Relaxed structures: GeO2

In GeO2, every Ge atom was replaced by V, Nb, Sn or Hf. Each began in the structure of GeO2, and the atoms and the lattice relaxed within its symmetry.

VO2 (P42/mnm), held on the lattice of GeO2, spin-polarized, relaxed in PBE (VASP):
{"group": "P4_2/mnm", "cell": {"a": 4.486, "c": 2.908}, "sites": [["O", "4f", 0.1998, 0.8002, 0.5], ["V", "2a", 0, 0, 0]]}
